Computed properties of Ir2NiAu2 (R-3m)

Ir2NiAu2 was derived from Ir2Pd3 (R-3m) by replacing 66.7% of the Pd by Cu in an ordered pattern, then replacing Pd by Ni, then replacing Cu by Au.

We optimised the atoms and lattice with plane-wave r2SCAN in our DFT code, keeping the symmetry. We then ran PBEsol+SOC (VASP) on the result. For comparison we relaxed it with the hybrid HSE06 (our DFT code) and PBEsol (our DFT code).

Computing times, on virtual CPUs of a shared AMD EPYC server
Method | k-points | One run
r2SCAN (our DFT code) | 15×15×15 | 3.2 min on 2 CPUs
PBEsol (our DFT code) | 15×15×15 | 3.1 min on 1 CPU
PBEsol+SOC (VASP) | 15×15×15 | not given
r2SCAN+rVV10 (our DFT code) | 15×15×15 | 2.1 min on 6 CPUs
HSE06 (our DFT code) | 12×12×12 | 69 s on 16 CPUs
PBEsol+DMFT (w2dynamics) | 14×14×14 | not given
One run is the wall time to compute the 5-atom cell from scratch, at fixed geometry with those k-points, plus any analysis of its bands, orbitals and charges, which differs between methods. DMFT's k-points and times are for primitive cells, which can have fewer atoms, and one run covers its bands and all the iterations of its loop.

r2SCAN tends to overstate a metal's moments. HSE06 tends to make a metal's bands too wide and its moments too large, so a GGA is often nearer to measurement. The density of states is a broadened average over interpolated bands, and can be 20% or more from the value at the Fermi level itself. The spins were started parallel, and another order may lie lower.

Property | r2SCAN | HSE06 | PBEsol | PBEsol+SOC
Formation energy (eV/atom) | 0.225 | 0.160 | 0.202 | n/a
Spin moment per atom (μB) | 0.15 | 0.14 | 0.02 | 0.03
Volume per atom (Å³) | 14.92 | 14.99 | 14.55 | n/a
Bulk modulus (GPa) | n/a | n/a | 248 | n/a
Density of states at E_F (states/eV per atom) | 0.89 | 0.48 | 1.02 | 1.07
Shear modulus (GPa) | n/a | n/a | 95 | n/a
Debye temperature from elasticity (K) | n/a | n/a | 305 | n/a
Highest phonon at Γ (cm⁻¹) | 222 | n/a | 241 | n/a

It has no band gap in r2SCAN, and the states at the Fermi level are mainly Ir d and Ni d. It has none in HSE06 either. The machine-learned potential PET-OMat-S disagrees on the shear modulus, giving 68 GPa. Dynamical mean-field theory (PBEsol+DMFT in w2dynamics; U = 8.5 eV and J = 0.93 eV on Ni d) describes the paramagnet at 600 K. Such results depend on U and J. The paramagnet is a Fermi liquid. It has a mass enhancement of 1.6 and no large unscreened d moment.

At 0 K, r2SCAN finds no imaginary vibration at the zone centre. In r2SCAN it is unstable against its elements.

The crystal is trigonal (R-3m). Its primitive cell in fractional coordinates:
a, b, c = 2.782, 2.782, 11.244 Å; α, β, γ = 97.11°, 97.11°, 60°
Ni 0 0 0
Au 0.3967 0.3967 0.19
Au 0.6033 0.6033 0.81
Ir 0.198 0.198 0.594
Ir 0.802 0.802 0.406